Crystal record: NiPt2Cu (Pmmm)

This crystal was derived from CoPt2Cu (Pmmm) by replacing Co by Ni.

How was it computed?
PBEsol: plane-wave DFT, gave the structure
HSE06: hybrid DFT, relaxed for itself
SevenNet-0: machine-learned potential, relaxed for itself
r2SCAN: meta-GGA DFT, relaxed for itself

Computing times, on virtual CPUs of a shared AMD EPYC server
Method | k-points | One run
PBEsol | 13×10×7 | 51 s on 1 CPU
r2SCAN | 13×10×7 | 45 s on 1 CPU
HSE06 | 11×8×6 | 51 s on 6 CPUs
SevenNet-0 | n/a | under 1 s on 1 CPU
PBEsol+DMFT (w2dynamics) | 18×14×8 | not given
One run is the wall time to compute the 4-atom cell from scratch, at fixed geometry with those k-points, plus any analysis of its bands, orbitals and charges, which differs between methods. DMFT's k-points and times are for primitive cells, which can have fewer atoms, and one run covers its bands and all the iterations of its loop.

HSE06 tends to make a metal's bands too wide and its moments too large, so a GGA is often nearer to measurement. The density of states is a broadened average over interpolated bands, and can be 20% or more from the value at the Fermi level itself. The spins were started parallel, and another order may lie lower.

Where are the atoms?
The crystal is orthorhombic (Pmmm). Its primitive cell in extended XYZ format, in Å:
4
Lattice="2.7148 0 0 0 3.5533 0 0 0 5.4162" pbc="T T T"
Ni 0 0 0
Cu 0 0 2.708
Pt 1.357 1.777 1.341
Pt 1.357 1.777 4.076

What does the calculation predict?
Property | Method and value
Formation energy (eV/atom) | PBEsol gives −0.093, HSE06 gives −0.283, SevenNet-0 gives −0.114, r2SCAN gives −0.148
Spin moment per atom (μB) | PBEsol gives 0.33, HSE06 gives 0.40, r2SCAN gives 0.41
Volume per atom (Å³) | PBEsol gives 13.06, HSE06 gives 13.60, SevenNet-0 gives 13.71, r2SCAN gives 13.30
Bulk modulus (GPa) | PBEsol gives 240, SevenNet-0 gives 199
Density of states at E_F (states/eV per atom) | PBEsol gives 1.16, HSE06 gives 0.35, r2SCAN gives 0.76
Shear modulus (GPa) | PBEsol gives 85, SevenNet-0 gives 58

It has no band gap in PBEsol, and the states at the Fermi level are mainly Ni d and Pt d. It has none in HSE06 either. Dynamical mean-field theory (PBEsol+DMFT in w2dynamics; U = 8.5 eV and J = 0.93 eV on Ni d) describes the paramagnet at 600 K. Such results depend on U and J. The paramagnet is a Fermi liquid. It has a mass enhancement of 1.5 and no large unscreened d moment.

What is known of its stability?
At 0 K, PBEsol finds no imaginary vibration at the zone centre, though r2SCAN finds it unstable, with imaginary vibration at the zone centre (down to 77i cm⁻¹).